Relaxed structures: RuIn3

Biaxial strain was applied to RuIn3 in the (001) plane. Positive strain is tensile. The atoms and the rest of the lattice relaxed, so that the only stress is the imposed one.

RuIn3 (P42/mnm), relaxed in PBEsol (GPAW):
{"group": "P4_2/mnm", "cell": {"a": 6.97, "c": 7.218}, "sites": [["In", "4c", 0, 0.5, 0], ["In", "8j", 0.1563, 0.1563, 0.2375], ["Ru", "4g", 0.1538, 0.8462, 0]]}

RuIn3 (P42/mnm), +1.2% biaxial strain in the (001) plane, relaxed in r2SCAN (VASP):
{"group": "P4_2/mnm", "cell": {"a": 7.114, "c": 7.207}, "sites": [["In", "4c", 0, 0.5, 0], ["In", "8j", 0.1541, 0.1541, 0.2367], ["Ru", "4g", 0.1563, 0.8437, 0]]}

RuIn3 (P42/mnm), +1.2% biaxial strain in the (001) plane, relaxed in PBEsol (GPAW):
{"group": "P4_2/mnm", "cell": {"a": 7.053, "c": 7.115}, "sites": [["In", "4c", 0, 0.5, 0], ["In", "8j", 0.1551, 0.1551, 0.2379], ["Ru", "4g", 0.154, 0.846, 0]]}

RuIn3 (P42/mnm), +2.4% biaxial strain in the (001) plane, relaxed in r2SCAN (VASP):
{"group": "P4_2/mnm", "cell": {"a": 7.198, "c": 7.108}, "sites": [["In", "4c", 0, 0.5, 0], ["In", "8j", 0.153, 0.153, 0.2372], ["Ru", "4g", 0.1564, 0.8436, 0]]}

RuIn3 (P42/mnm), +2.4% biaxial strain in the (001) plane, relaxed in PBEsol (GPAW):
{"group": "P4_2/mnm", "cell": {"a": 7.137, "c": 7.011}, "sites": [["In", "4c", 0, 0.5, 0], ["In", "8j", 0.154, 0.154, 0.2384], ["Ru", "4g", 0.1542, 0.8458, 0]]}

RuIn3 (P42/mnm), +3.6% biaxial strain in the (001) plane, relaxed in r2SCAN (VASP):
{"group": "P4_2/mnm", "cell": {"a": 7.283, "c": 7.009}, "sites": [["In", "4c", 0, 0.5, 0], ["In", "8j", 0.1519, 0.1519, 0.2378], ["Ru", "4g", 0.1566, 0.8434, 0]]}

RuIn3 (P42/mnm), +3.6% biaxial strain in the (001) plane, relaxed in PBEsol (GPAW):
{"group": "P4_2/mnm", "cell": {"a": 7.221, "c": 6.893}, "sites": [["In", "4c", 0, 0.5, 0], ["In", "8j", 0.1528, 0.1528, 0.2395], ["Ru", "4g", 0.1541, 0.8459, 0]]}

RuIn3 (P42/mnm), +3.6% biaxial strain in the (001) plane, other dimensions held, relaxed in r2SCAN (VASP):
{"group": "P4_2/mnm", "cell": {"a": 7.283, "c": 7.308}, "sites": [["In", "4c", 0, 0.5, 0], ["In", "8j", 0.1531, 0.1531, 0.2351], ["Ru", "4g", 0.1579, 0.8421, 0]]}

RuIn3 (P42/mnm), +3.6% biaxial strain in the (001) plane, other dimensions held, relaxed in PBEsol (GPAW):
{"group": "P4_2/mnm", "cell": {"a": 7.221, "c": 7.218}, "sites": [["In", "4c", 0, 0.5, 0], ["In", "8j", 0.1543, 0.1543, 0.236], ["Ru", "4g", 0.1556, 0.8444, 0]]}
